Relaxed structures from a DFT study of interstitial Mo in ZnSe (F-43m)

They can include metastable forms and reference structures, such as a clean host or a free molecule. Learned potentials proposed many of the starting structures, and made any amorphous part.

A periodic cell (MoSe27Zn27, charge +4), relaxed in r2SCAN with forces of up to 0.12 eV/Å left:
55
Lattice="-8.4998 0 8.4998 0 8.4998 8.4998 -8.4998 8.4998 0" pbc="T T T"
Zn -5.731 5.699 0.034
Zn -2.598 0.291 2.602
Zn -5.659 2.891 2.844
Zn -2.838 5.636 2.839
Zn -5.711 8.415 2.796
Se -4.25 4.246 4.253
Se -7.09 7.022 4.251
Se -9.88 9.965 4.285
Zn -8.46 8.49 5.59
Zn -8.533 2.829 5.709
Zn -2.842 2.892 5.659
Zn -5.666 5.635 5.664
Zn -2.792 8.409 5.71
Zn -5.728 11.057 5.75
Zn -8.524 14.203 5.743
Zn -5.914 0.312 5.917
Zn -11.011 5.63 5.986
Se -7.096 4.24 7.085
Se -4.246 7.016 7.094
Se -7.13 9.821 7.143
Se -12.717 9.971 7.127
Se -9.896 12.726 7.098
Se -9.834 7.19 7.168
Zn -8.501 0.048 8.503
Zn -11.292 2.827 8.478
Zn -5.72 2.838 8.522
Zn -8.508 5.622 8.495
Zn -11.415 8.488 8.541
Zn -5.587 8.481 8.467
Zn -8.497 11.342 8.503
Zn -11.251 14.204 8.465
Se -7.172 7.18 9.829
Se -9.916 4.241 9.909
Se -12.752 7.024 9.917
Se -9.858 9.818 9.866
Se -15.569 9.899 9.932
Se -4.284 9.96 9.886
Se -7.095 12.73 9.906
Se -9.905 15.593 9.913
Se -12.653 12.722 10.038
Zn -6.007 5.6 10.99
Zn -8.485 2.831 11.282
Zn -11.255 11.053 11.267
Zn -8.47 14.198 11.269
Zn -8.537 8.478 11.412
Se -7.122 9.964 12.716
Se -10.04 12.736 12.666
Mo -12.766 13.172 12.734
Se -9.906 7.016 12.757
Se -12.746 9.832 12.755
Se -15.459 12.717 12.841
Se -12.717 15.454 12.78
Se -12.83 12.742 15.464
Se -9.932 9.894 15.573
Se -15.587 15.595 15.598

A periodic cell (MoSe27Zn27, charge +4, net moment 4 μB), relaxed in r2SCAN:
55
Lattice="-8.4998 0 8.4998 0 8.4998 8.4998 -8.4998 8.4998 0" pbc="T T T"
Zn -5.669 2.839 2.833
Zn -0.033 2.782 2.788
Zn -2.857 5.66 2.836
Zn -5.719 8.477 2.783
Se -4.26 4.22 4.242
Se -7.082 7.052 4.241
Se -9.934 9.895 4.249
Zn -2.854 2.838 5.649
Zn -5.667 5.66 5.646
Zn -8.51 8.489 5.596
Zn -0.044 5.706 5.713
Zn -2.806 8.482 5.696
Zn -11.177 5.825 5.824
Zn -5.859 11.154 5.835
Se -7.084 4.224 7.064
Se -4.26 7.053 7.064
Se -12.754 9.895 7.067
Se -9.931 12.717 7.07
Se -9.84 7.134 7.164
Se -7.173 9.801 7.159
Zn -5.715 2.782 8.47
Zn -8.51 5.586 8.492
Zn -2.788 5.707 8.457
Zn -11.41 8.489 8.492
Zn -5.611 8.49 8.493
Zn -0.011 8.5 8.491
Zn -2.811 11.284 8.509
Zn -8.508 11.377 8.494
Zn -5.73 14.204 8.52
Se -7.181 7.136 9.82
Se -9.845 9.8 9.827
Se -9.938 4.225 9.918
Se -12.761 7.051 9.919
Se -15.599 9.893 9.903
Se -4.265 9.895 9.919
Se -7.086 12.722 9.916
Se -9.914 15.571 9.897
Se -12.747 12.723 9.975
Zn -11.167 11.154 11.142
Zn -5.848 5.823 11.154
Zn -2.794 8.513 11.276
Zn -8.481 14.205 11.272
Zn -8.509 8.49 11.388
Se -9.937 7.054 12.742
Se -7.084 9.894 12.737
Se -12.762 9.969 12.74
Mo -12.762 12.729 12.739
Se -9.997 12.723 12.729
Se -12.759 15.486 12.742
Se -15.526 12.723 12.754
Zn -5.726 8.512 14.207
Zn -8.492 11.284 14.19
Se -12.772 12.723 15.504
Se -9.922 9.894 15.58
Se -15.605 15.571 15.587

A periodic cell (MoSe27Zn27, charge +2, net moment 2 μB), relaxed in r2SCAN:
55
Lattice="-8.4998 0 8.4998 0 8.4998 8.4998 -8.4998 8.4998 0" pbc="T T T"
Zn -5.702 5.705 0.006
Zn -2.788 0.05 2.792
Zn -0.017 2.799 2.808
Zn -5.662 2.854 2.84
Zn -8.494 5.705 2.803
Zn -2.844 5.663 2.839
Zn -5.696 8.504 2.809
Se -4.25 4.247 4.252
Se -7.078 7.073 4.252
Se -9.915 9.92 4.267
Zn -8.505 8.491 5.621
Zn -5.71 0.049 5.711
Zn -2.842 2.851 5.661
Zn -5.662 5.662 5.659
Zn -0.025 5.707 5.707
Zn -11.214 5.865 5.778
Zn -5.858 11.178 5.826
Se -7.076 4.236 7.072
Se -4.247 7.072 7.073
Se -12.737 9.921 7.087
Se -9.917 12.738 7.086
Se -9.836 7.117 7.167
Se -7.147 9.806 7.177
Zn -8.502 0.006 8.499
Zn -5.695 2.801 8.489
Zn -8.488 5.587 8.515
Zn -2.794 5.707 8.481
Zn -11.385 8.489 8.496
Zn -5.603 8.475 8.525
Zn -8.497 11.375 8.502
Se -9.824 9.804 9.849
Se -9.931 4.236 9.927
Se -12.754 7.072 9.924
Se -7.12 7.094 9.88
Se -15.591 9.908 9.911
Se -4.255 9.93 9.919
Se -12.706 12.708 9.942
Se -7.082 12.747 9.92
Se -9.914 15.592 9.913
Zn -11.169 11.175 11.146
Zn -5.755 5.816 11.263
Zn -8.477 8.474 11.395
Se -7.084 9.928 12.745
Se -12.753 9.988 12.746
Se -9.988 12.733 12.729
Mo -12.766 12.762 12.735
Se -9.929 7.072 12.752
Se -15.57 12.708 12.795
Se -12.722 15.617 12.777
Zn -11.313 8.508 14.187
Zn -8.505 11.311 14.187
Se -12.77 12.735 15.509
Se -9.914 9.909 15.587
Se -15.59 15.592 15.585
Zn -11.314 11.312 16.995

A periodic cell (MoSe27Zn27, charge +2, net moment 4 μB), relaxed in r2SCAN with forces of up to 0.10 eV/Å left:
55
Lattice="-8.4998 0 8.4998 0 8.4998 8.4998 -8.4998 8.4998 0" pbc="T T T"
Zn -2.782 0.162 2.784
Zn -5.673 2.878 2.832
Zn -2.825 5.631 2.83
Zn -5.712 8.359 2.79
Se -4.25 4.248 4.251
Se -7.119 7.01 4.262
Se -9.875 9.98 4.269
Zn -8.505 8.495 5.607
Zn -5.718 0.162 5.718
Zn -2.83 2.878 5.67
Zn -5.675 5.631 5.673
Zn -11.28 5.973 5.726
Zn -2.785 8.356 5.716
Zn -8.466 14.188 5.723
Zn -5.752 11.038 5.759
Se -7.098 4.228 7.098
Se -4.261 7.007 7.121
Se -9.857 7.146 7.147
Se -12.732 9.981 7.124
Se -9.9 12.757 7.099
Se -7.149 9.819 7.155
Zn -8.5 0.01 8.501
Zn -8.501 5.62 8.501
Zn -11.398 8.495 8.498
Zn -5.602 8.495 8.506
Zn -14.21 11.323 8.538
Zn -8.499 11.373 8.502
Zn -11.28 14.187 8.531
Zn -5.719 14.187 8.472
Se -9.9 4.228 9.908
Se -12.738 7.008 9.885
Se -7.143 7.147 9.857
Se -9.849 9.82 9.852
Se -15.564 9.867 9.936
Se -4.267 9.982 9.881
Se -7.098 12.76 9.907
Se -9.93 15.626 9.931
Se -12.734 12.737 10.018
Zn -11.251 11.038 11.244
Zn -5.723 5.968 11.274
Zn -16.957 11.323 11.293
Zn -8.534 14.19 11.282
Zn -8.496 8.495 11.397
Se -9.876 7.008 12.743
Se -7.125 9.981 12.737
Se -10.021 12.738 12.737
Se -12.752 15.811 12.75
Se -12.747 9.703 12.756
Se -15.478 12.736 12.77
Mo -12.749 12.719 12.753
Zn -8.545 11.325 14.21
Se -12.761 12.739 15.486
Se -9.934 9.869 15.57
Se -15.567 15.626 15.574
Zn -11.291 11.325 16.964

A periodic cell (MoSe27Zn27), relaxed in r2SCAN:
55
Lattice="-8.4998 0 8.4998 0 8.4998 8.4998 -8.4998 8.4998 0" pbc="T T T"
Zn -5.668 2.838 2.834
Zn -11.321 8.504 2.828
Zn -8.489 11.328 2.843
Se -7.08 7.071 4.242
Se -4.25 4.247 4.251
Se -9.916 9.914 4.256
Zn -8.503 8.49 5.633
Zn -2.834 2.839 5.667
Zn -11.259 5.75 5.744
Zn -5.668 5.673 5.668
Zn -14.174 8.504 5.68
Zn -8.496 14.175 5.695
Zn -5.757 11.248 5.76
Se -7.075 4.234 7.078
Se -9.882 7.092 7.12
Se -4.239 7.071 7.082
Se -12.746 9.914 7.085
Se -7.114 9.856 7.121
Se -9.914 12.738 7.087
Zn -8.504 0.027 8.498
Zn -8.498 5.62 8.503
Zn -11.369 8.491 8.499
Zn -5.629 8.49 8.506
Zn -14.161 11.327 8.511
Zn -2.841 11.331 8.493
Zn -8.498 11.353 8.501
Zn -11.308 14.174 8.506
Zn -5.695 14.178 8.498
Se -9.922 4.235 9.928
Se -12.76 7.071 9.922
Se -7.111 7.091 9.89
Se -15.583 9.918 9.918
Se -9.88 9.857 9.885
Se -4.25 9.913 9.923
Se -12.722 12.745 9.887
Se -7.085 12.741 9.919
Se -9.906 15.598 9.908
Zn -11.244 11.25 11.239
Zn -11.333 5.673 11.334
Zn -5.739 5.751 11.269
Zn -14.175 8.512 11.327
Zn -8.507 14.177 11.31
Zn -8.495 8.491 11.371
Se -12.752 9.893 12.748
Se -9.889 12.749 12.723
Se -9.917 7.071 12.762
Se -7.08 9.913 12.752
Se -15.613 12.746 12.781
Mo -12.753 12.772 12.751
Se -12.746 15.626 12.756
Zn -11.328 8.513 14.171
Zn -8.511 11.33 14.16
Se -9.921 9.922 15.581
Se -12.778 12.75 15.618
Se -15.594 15.599 15.596

A periodic cell (MoSe27Zn27, charge +6), relaxed in r2SCAN with forces of up to 0.11 eV/Å left:
55
Lattice="-8.4998 0 8.4998 0 8.4998 8.4998 -8.4998 8.4998 0" pbc="T T T"
Zn -0.245 0.217 0.228
Zn -2.596 2.563 0.238
Zn -5.701 5.702 0.362
Zn -2.604 0.217 2.597
Zn -0.245 2.56 2.596
Zn -5.654 2.87 2.859
Zn -2.882 5.618 2.868
Zn -8.462 5.668 2.872
Zn -5.696 8.43 2.875
Se -4.269 4.233 4.254
Se -7.076 7.038 4.263
Se -9.918 9.883 4.316
Zn -2.882 2.865 5.64
Zn -10.971 5.702 5.635
Zn -8.46 8.429 5.649
Zn -5.693 10.957 5.646
Zn -5.687 0.396 5.657
Zn -8.478 2.869 5.677
Zn -5.673 5.638 5.663
Zn -0.395 5.705 5.67
Zn -2.898 8.444 5.673
Se -7.087 4.234 7.065
Se -4.273 7.048 7.063
Se -9.889 7.11 7.141
Se -12.706 9.937 7.134
Se -7.138 9.864 7.119
Se -9.952 12.693 7.115
Zn -2.89 5.671 8.448
Zn -5.657 8.445 8.443
Zn -5.704 2.864 8.454
Zn -8.47 5.618 8.454
Zn -11.319 8.515 8.523
Zn -8.527 11.309 8.505
Se -9.92 4.273 9.917
Se -7.16 7.125 9.865
Se -15.529 9.883 9.917
Se -9.938 9.93 9.9
Se -4.317 9.888 9.908
Se -12.725 12.693 9.881
Se -7.133 12.692 9.933
Se -9.925 15.498 9.912
Se -12.7 7.108 9.952
Zn -5.664 5.706 10.944
Zn -8.549 8.533 11.285
Zn -11.335 11.31 11.308
Se -9.971 7.125 12.675
Se -12.723 9.864 12.695
Se -7.154 9.945 12.68
Se -9.904 12.692 12.7
Se -15.531 12.804 12.804
Se -12.818 15.52 12.801
Mo -14.179 14.153 14.158
Se -9.931 9.887 15.513
Se -12.835 12.802 15.5
Se -15.541 15.518 15.516

A periodic cell (MoSe27Zn27, charge +6, net moment 2 μB), relaxed in r2SCAN with forces of up to 0.13 eV/Å left:
55
Lattice="-8.4998 0 8.4998 0 8.4998 8.4998 -8.4998 8.4998 0" pbc="T T T"
Zn -5.727 5.701 0.034
Zn -2.633 0.247 2.641
Zn -5.658 2.89 2.843
Zn -8.473 5.705 2.779
Zn -2.835 5.658 2.837
Zn -5.707 8.407 2.796
Se -4.247 4.24 4.253
Se -7.096 7.022 4.261
Se -9.888 9.96 4.279
Zn -8.459 8.52 5.588
Zn -8.497 2.79 5.728
Zn -2.84 2.89 5.663
Zn -5.664 5.66 5.665
Zn -2.788 8.403 5.712
Zn -5.714 11.041 5.739
Zn -8.531 14.211 5.745
Zn -5.861 0.238 5.865
Zn -11.024 5.702 5.977
Se -7.098 4.245 7.09
Se -4.255 7.018 7.104
Se -7.133 9.851 7.141
Se -12.721 9.954 7.11
Se -9.91 12.734 7.095
Se -9.827 7.222 7.175
Zn -8.495 0.033 8.502
Zn -11.276 2.804 8.494
Zn -5.743 2.792 8.486
Zn -8.511 5.655 8.489
Zn -2.76 5.713 8.474
Zn -11.416 8.517 8.543
Zn -5.585 8.519 8.462
Zn -8.499 11.38 8.505
Se -7.191 7.223 9.808
Se -9.909 4.246 9.902
Se -12.741 7.019 9.908
Se -9.865 9.849 9.867
Se -15.567 9.876 9.936
Se -4.275 9.955 9.896
Se -7.089 12.735 9.92
Se -9.907 15.585 9.919
Se -12.718 12.721 10.067
Zn -6.02 5.68 10.989
Zn -8.508 2.8 11.262
Zn -11.261 11.041 11.288
Zn -8.542 8.516 11.412
Se -9.896 7.016 12.747
Se -7.102 9.947 12.722
Se -10.049 12.724 12.723
Mo -12.766 13.075 12.732
Se -12.746 9.807 12.756
Se -15.434 12.721 12.789
Se -12.732 15.442 12.775
Se -12.782 12.734 15.449
Se -9.928 9.874 15.576
Se -15.58 15.579 15.594

A periodic cell (MoSe27Zn27, charge +1, net moment 1 μB), relaxed in r2SCAN:
55
Lattice="-8.4998 0 8.4998 0 8.4998 8.4998 -8.4998 8.4998 0" pbc="T T T"
Zn -2.8 0.037 2.806
Zn -5.666 2.846 2.836
Zn -2.842 5.675 2.841
Zn -8.501 11.326 2.83
Se -7.071 7.078 4.235
Se -4.25 4.245 4.252
Se -9.912 9.92 4.261
Zn -8.52 8.467 5.62
Zn -5.697 0.037 5.7
Zn -8.5 2.831 5.672
Zn -2.838 2.845 5.665
Zn -5.661 5.675 5.661
Zn -11.255 5.772 5.739
Zn -8.508 14.185 5.71
Zn -5.848 11.229 5.847
Se -7.069 4.241 7.075
Se -9.883 7.072 7.122
Se -4.233 7.075 7.075
Se -12.743 9.92 7.089
Se -9.91 12.729 7.092
Se -7.146 9.791 7.157
Zn -8.504 0.028 8.497
Zn -11.328 2.832 8.5
Zn -8.499 5.601 8.503
Zn -11.385 8.467 8.483
Zn -5.611 8.466 8.525
Zn -14.172 11.327 8.504
Zn -8.499 11.342 8.502
Zn -11.29 14.185 8.495
Zn -5.71 14.189 8.505
Se -9.928 4.242 9.933
Se -12.768 7.076 9.93
Se -7.114 7.071 9.888
Se -9.848 9.792 9.854
Se -15.59 9.929 9.912
Se -4.253 9.922 9.918
Se -12.689 12.715 9.917
Se -7.088 12.735 9.913
Se -9.906 15.602 9.909
Zn -11.152 11.231 11.157
Zn -5.744 5.769 11.266
Zn -14.178 8.543 11.324
Zn -8.494 14.189 11.293
Zn -8.478 8.466 11.387
Se -7.084 9.921 12.746
Se -9.913 12.718 12.694
Mo -12.752 12.784 12.749
Se -9.927 7.075 12.768
Se -12.749 10.01 12.753
Se -15.587 12.714 12.811
Se -12.747 15.649 12.754
Zn -11.324 8.54 14.176
Se -9.914 9.935 15.586
Se -12.808 12.717 15.584
Se -15.594 15.603 15.594

A periodic cell (MoSe27Zn27, charge +3, net moment 3 μB), relaxed in r2SCAN:
55
Lattice="-8.4998 0 8.4998 0 8.4998 8.4998 -8.4998 8.4998 0" pbc="T T T"
Zn -0.002 0.005 0.002
Zn -2.789 2.792 0.025
Zn -5.719 5.719 0.036
Zn -2.779 0.04 2.781
Zn -0.026 2.789 2.789
Zn -8.464 5.719 2.784
Zn -2.846 5.656 2.848
Zn -5.714 8.477 2.788
Zn -5.655 2.848 2.851
Se -4.25 4.246 4.253
Se -7.073 7.069 4.257
Se -9.922 9.919 4.263
Zn -8.499 8.5 5.603
Zn -5.719 0.034 5.72
Zn -8.48 2.792 5.711
Zn -2.849 2.849 5.655
Zn -5.655 5.655 5.656
Zn -0.035 5.72 5.72
Zn -2.788 8.481 5.713
Zn -11.164 5.846 5.84
Zn -5.84 11.165 5.842
Se -7.074 4.245 7.077
Se -4.253 7.069 7.075
Se -12.743 9.918 7.078
Se -9.922 12.736 7.078
Se -9.828 7.157 7.176
Se -7.16 9.823 7.167
Zn -5.712 2.789 8.478
Zn -8.5 5.59 8.501
Zn -2.781 5.72 8.466
Zn -11.402 8.499 8.502
Zn -5.596 8.5 8.501
Zn -8.499 11.393 8.501
Se -7.171 7.159 9.829
Se -9.834 9.822 9.838
Se -9.924 4.248 9.929
Se -12.745 7.068 9.929
Se -15.588 9.906 9.912
Se -4.257 9.921 9.927
Se -7.074 12.736 9.927
Se -9.908 15.583 9.912
Se -12.739 12.741 9.993
Zn -5.84 5.846 11.168
Zn -11.16 11.162 11.16
Zn -8.5 8.499 11.402
Se -9.924 7.069 12.749
Se -7.076 9.918 12.747
Se -9.989 12.742 12.742
Se -12.75 9.979 12.752
Se -15.512 12.737 12.762
Mo -12.75 12.752 12.752
Se -12.744 15.507 12.751
Se -12.757 12.74 15.516
Se -9.91 9.906 15.591
Se -15.591 15.585 15.595

A periodic cell (MoSe27Zn27, charge +5, net moment 1 μB), relaxed in r2SCAN:
55
Lattice="-8.4998 0 8.4998 0 8.4998 8.4998 -8.4998 8.4998 0" pbc="T T T"
Zn -0.228 0.197 0.208
Zn -2.612 2.587 0.221
Zn -5.693 5.69 0.298
Zn -2.629 0.196 2.613
Zn -0.232 2.587 2.611
Zn -5.666 2.867 2.86
Zn -2.885 5.63 2.866
Zn -8.466 5.659 2.869
Zn -5.687 8.437 2.874
Se -4.265 4.231 4.253
Se -7.081 7.043 4.259
Se -9.92 9.883 4.305
Zn -11.028 5.693 5.644
Zn -5.678 0.331 5.658
Zn -8.48 2.864 5.666
Zn -2.879 2.861 5.65
Zn -5.676 5.64 5.661
Zn -0.341 5.686 5.663
Zn -8.461 8.438 5.656
Zn -2.897 8.447 5.665
Zn -5.684 11.025 5.651
Se -7.089 4.232 7.066
Se -4.271 7.048 7.063
Se -9.899 7.105 7.131
Se -12.717 9.936 7.126
Se -7.124 9.87 7.111
Se -9.945 12.697 7.111
Zn -5.667 8.444 8.443
Zn -5.694 2.863 8.456
Zn -8.469 5.631 8.454
Zn -2.888 5.662 8.45
Zn -11.328 8.516 8.522
Zn -8.515 11.31 8.507
Se -9.923 4.277 9.914
Se -12.714 7.103 9.948
Se -7.143 7.113 9.87
Se -15.536 9.887 9.917
Se -9.934 9.926 9.903
Se -4.316 9.892 9.905
Se -12.736 12.701 9.88
Se -7.12 12.701 9.934
Se -9.925 15.502 9.912
Zn -5.673 5.686 11.01
Zn -8.538 8.527 11.288
Zn -11.344 11.312 11.307
Se -9.96 7.114 12.687
Se -12.732 9.87 12.705
Se -7.14 9.938 12.692
Se -9.914 12.699 12.708
Se -15.551 12.783 12.787
Se -12.786 15.541 12.779
Mo -14.181 14.168 14.157
Se -9.933 9.888 15.518
Se -12.812 12.783 15.525
Se -15.573 15.541 15.533

A periodic cell (MoSe64Zn64, charge +2, net moment 2 μB), relaxed in r2SCAN:
129
Lattice="-11.333 0 11.333 0 11.333 11.333 -11.333 11.333 0" pbc="T T T"
Zn -0.019 0.026 0.017
Zn -2.819 2.826 0.014
Zn -2.815 0.026 2.814
Zn -0.019 2.824 2.814
Zn -5.653 2.856 2.829
Zn -8.496 5.682 2.843
Zn -2.839 5.666 2.835
Zn -11.328 8.518 2.837
Zn -5.673 8.503 2.844
Zn -8.512 11.337 2.839
Se -4.253 4.263 4.255
Se -7.082 7.088 4.252
Se -9.91 9.914 4.256
Se -12.75 12.755 4.255
Zn -5.618 0.052 5.624
Zn -0.018 5.634 5.634
Zn -14.167 8.544 5.64
Zn -8.495 2.863 5.671
Zn -2.832 2.851 5.655
Zn -11.322 5.682 5.669
Zn -5.669 5.68 5.67
Zn -8.496 8.502 5.67
Zn -2.847 8.501 5.672
Zn -11.327 11.337 5.654
Zn -5.673 11.326 5.671
Se -7.082 4.262 7.085
Se -9.914 7.088 7.084
Se -4.25 7.086 7.085
Se -12.753 9.912 7.08
Se -7.082 9.915 7.084
Se -15.582 12.767 7.086
Se -9.903 12.759 7.081
Se -12.748 15.594 7.088
Zn -8.542 0.05 8.546
Zn -11.336 2.856 8.513
Zn -5.67 2.862 8.497
Zn -14.172 5.653 8.523
Zn -8.496 5.68 8.498
Zn -2.845 5.678 8.498
Zn -11.321 8.503 8.494
Zn -5.669 8.501 8.497
Zn -0.021 8.543 8.538
Zn -8.495 11.326 8.494
Zn -2.842 11.338 8.513
Zn -14.133 11.373 8.469
Zn -11.372 14.128 8.469
Zn -16.864 8.729 8.628
Zn -8.7 16.847 8.668
Se -9.911 4.263 9.913
Se -12.755 7.086 9.902
Se -7.081 7.086 9.916
Se -9.911 9.915 9.912
Se -4.254 9.913 9.912
Se -12.753 12.745 9.929
Se -18.415 12.767 9.917
Se -7.078 12.758 9.902
Se -15.583 15.593 9.917
Se -12.748 18.421 9.914
Se -15.485 10.001 10.014
Se -10.003 15.475 10.021
Zn -8.511 2.852 11.335
Zn -16.975 5.654 11.326
Zn -11.331 5.666 11.327
Zn -5.669 5.679 11.322
Zn -19.86 8.543 11.33
Zn -8.493 8.501 11.321
Zn -2.837 8.517 11.33
Zn -11.319 11.328 11.328
Zn -5.653 11.337 11.325
Zn -14.172 14.183 11.328
Zn -14.122 8.47 11.377
Zn -17.032 11.373 11.365
Zn -8.457 14.119 11.384
Zn -11.365 17.037 11.37
Se -12.751 4.263 12.748
Se -15.597 7.086 12.743
Se -18.42 9.912 12.745
Se -15.571 12.745 12.745
Se -21.244 12.755 12.748
Se -4.255 12.756 12.749
Se -7.08 15.607 12.741
Se -9.903 18.428 12.741
Se -9.905 7.085 12.752
Se -12.738 9.924 12.761
Se -7.078 9.912 12.751
Se -9.916 12.737 12.768
Se -18.413 15.596 12.754
Se -12.745 15.583 12.754
Se -15.587 18.421 12.753
Se -12.749 21.248 12.75
Zn -11.353 8.472 14.147
Zn -5.628 8.543 14.149
Zn -17.032 14.127 14.126
Zn -14.127 17.038 14.133
Zn -8.531 5.637 14.154
Zn -14.172 11.328 14.179
Zn -8.46 11.36 14.151
Zn -11.321 14.179 14.177
Se -9.969 9.973 15.53
Se -15.477 15.473 15.493
Se -12.749 7.085 15.594
Se -15.588 9.915 15.587
Se -12.731 12.737 15.581
Se -18.42 12.76 15.596
Se -7.078 12.769 15.588
Se -21.262 15.579 15.571
Se -9.913 15.597 15.585
Se -18.379 18.387 15.624
Se -12.757 18.429 15.596
Se -15.577 21.272 15.574
Zn -16.825 16.845 16.8
Zn -8.604 8.671 16.912
Zn -11.349 11.361 17.037
Zn -14.115 14.119 17.041
Zn -19.858 14.18 16.977
Se -12.751 9.913 18.42
Se -15.597 12.758 18.42
Se -9.912 12.769 18.42
Se -12.757 15.606 18.418
Se -18.417 15.691 18.412
Mo -18.434 18.449 18.398
Se -15.678 18.421 18.404
Se -18.386 21.281 18.444
Se -21.219 18.385 18.453
Zn -16.978 14.181 19.852
Se -12.75 12.756 21.244
Se -18.426 18.422 21.151
Se -15.575 15.582 21.257
Se -21.259 21.271 21.253

A periodic cell (MoSe64Zn64), relaxed in r2SCAN:
129
Lattice="-11.333 0 11.333 0 11.333 11.333 -11.333 11.333 0" pbc="T T T"
Zn -0.008 0.014 0.007
Zn -2.827 0.013 2.827
Zn -5.666 2.837 2.835
Zn -0.003 2.836 2.831
Zn -8.502 5.667 2.835
Zn -2.835 5.666 2.837
Zn -11.334 8.502 2.834
Zn -5.67 8.499 2.833
Zn -8.502 11.333 2.835
Se -4.25 4.249 4.253
Se -7.084 7.08 4.251
Se -9.916 9.914 4.251
Se -12.747 12.752 4.252
Zn -8.499 2.833 5.668
Zn -2.833 2.836 5.668
Zn -11.333 5.667 5.665
Zn -5.667 5.668 5.668
Zn -8.501 8.501 5.666
Zn -2.832 8.499 5.67
Zn -16.989 11.33 5.66
Zn -11.332 11.333 5.665
Zn -5.667 11.333 5.667
Zn -11.321 16.993 5.67
Se -7.082 4.247 7.084
Se -9.916 7.08 7.083
Se -4.249 7.08 7.086
Se -12.747 9.911 7.076
Se -7.083 9.913 7.084
Se -9.913 12.745 7.079
Se -15.582 12.752 7.081
Se -12.752 15.581 7.083
Zn -11.333 2.837 8.5
Zn -5.667 2.833 8.5
Zn -8.499 5.668 8.499
Zn -11.334 8.499 8.497
Zn -5.666 8.5 8.501
Zn -19.841 11.33 8.511
Zn -14.154 11.342 8.481
Zn -8.499 11.333 8.499
Zn -2.835 11.333 8.502
Zn -11.351 14.145 8.484
Zn -14.166 17 8.502
Zn -11.328 19.839 8.521
Zn -16.919 8.588 8.583
Zn -8.595 16.909 8.596
Se -9.915 4.249 9.916
Se -12.748 7.074 9.911
Se -7.081 7.08 9.917
Se -9.912 9.908 9.914
Se -4.249 9.913 9.917
Se -12.751 12.738 9.921
Se -7.077 12.745 9.914
Se -18.419 12.752 9.918
Se -15.583 15.579 9.917
Se -12.754 18.415 9.921
Se -15.541 9.947 9.959
Se -9.962 15.524 9.966
Zn -14.165 2.837 11.336
Zn -8.5 2.837 11.333
Zn -11.331 5.666 11.331
Zn -5.665 5.667 11.333
Zn -14.151 8.476 11.348
Zn -8.496 8.499 11.335
Zn -2.833 8.501 11.334
Zn -17.02 11.342 11.346
Zn -11.329 11.324 11.331
Zn -5.664 11.333 11.332
Zn -14.17 14.164 11.33
Zn -8.52 19.841 11.329
Zn -8.482 14.144 11.353
Zn -11.348 17.011 11.35
Se -9.909 7.074 12.749
Se -7.074 9.91 12.748
Se -15.579 12.738 12.748
Se -4.251 12.752 12.748
Se -18.417 15.582 12.748
Se -15.579 18.415 12.746
Se -12.75 4.253 12.75
Se -15.589 7.074 12.752
Se -18.424 9.911 12.753
Se -12.748 9.91 12.752
Se -9.918 12.738 12.755
Se -21.248 12.752 12.753
Se -12.748 15.568 12.751
Se -7.081 15.582 12.754
Se -9.919 18.416 12.755
Se -12.75 21.251 12.751
Zn -17.016 14.145 14.149
Zn -11.345 8.476 14.155
Zn -14.169 11.324 14.171
Zn -8.477 11.341 14.156
Zn -11.328 14.163 14.172
Zn -19.83 16.993 14.179
Zn -14.15 17.011 14.151
Zn -16.98 19.839 14.172
Se -9.954 9.947 15.546
Se -15.535 15.525 15.537
Se -12.75 7.074 15.591
Se -15.585 9.909 15.588
Se -18.421 12.745 15.587
Se -12.745 12.738 15.582
Se -7.078 12.751 15.585
Se -21.253 15.58 15.58
Se -9.914 15.58 15.586
Se -18.397 18.412 15.561
Se -12.746 18.416 15.581
Se -15.574 21.261 15.575
Zn -8.58 8.589 16.925
Zn -16.905 16.911 16.902
Zn -11.344 11.342 17.022
Zn -14.147 14.145 17.017
Zn -19.84 14.178 16.993
Zn -14.172 19.841 16.981
Se -12.751 9.91 18.426
Se -15.586 12.745 18.422
Se -9.915 12.751 18.422
Se -18.417 15.568 18.415
Se -12.747 15.583 18.419
Se -21.272 18.411 18.438
Mo -18.417 18.426 18.417
Se -15.562 18.414 18.398
Se -18.414 21.282 18.421
Zn -16.994 14.179 19.838
Zn -14.179 16.994 19.831
Se -12.752 12.753 21.249
Se -15.58 15.581 21.253
Se -18.436 18.415 21.274
Se -21.259 21.261 21.26
Zn -17.002 16.994 22.655
